Relaxed structures: Fe2Mn

Films of Fe2Mn with (0001) faces were cut to different thicknesses. Each has the bulk's composition, and bare surfaces. Indices refer to the conventional cell of the ordered crystal (P-3m1). On the cubic axes of the simpler crystal in which Fe and Mn aren't told apart, (0001) is of the type {111}. The in-plane lattice was held at the bulk's, and all atoms relaxed.

The (0001) surface of Fe2Mn (P-3m1), 6.0 Å film, spin-polarized, not the ground state, relaxed in PBEsol (VASP) (doubtful):
3
Lattice="2.4244 0 0 -1.2122 2.0996 0 0 0 16.9547" pbc="T T F"
Fe 0 1.4 6.53
Mn 0 0 8.477
Fe 1.212 0.7 10.424

The (0001) surface of Fe2Mn (P-3m1), 11.9 Å film, spin-polarized, not the ground state, relaxed in PBEsol (VASP) (doubtful):
6
Lattice="2.4244 0 0 -1.2122 2.0996 0 0 0 22.9177" pbc="T T F"
Fe 0 1.4 6.561
Mn 0 0 8.448
Fe 1.212 0.7 10.477
Fe 0 1.4 12.441
Mn 0 0 14.469
Fe 1.212 0.7 16.357

The (0001) surface of Fe2Mn (P-3m1), 17.9 Å film, spin-polarized, not the ground state, relaxed in PBEsol (VASP) (doubtful):
9
Lattice="2.4244 0 0 -1.2122 2.0996 0 0 0 28.8807" pbc="T T F"
Fe 0 1.4 6.543
Mn 0 0 8.439
Fe 1.212 0.7 10.467
Fe 0 1.4 12.463
Mn 0 0 14.44
Fe 1.212 0.7 16.417
Fe 0 1.4 18.414
Mn 0 0 20.442
Fe 1.212 0.7 22.338
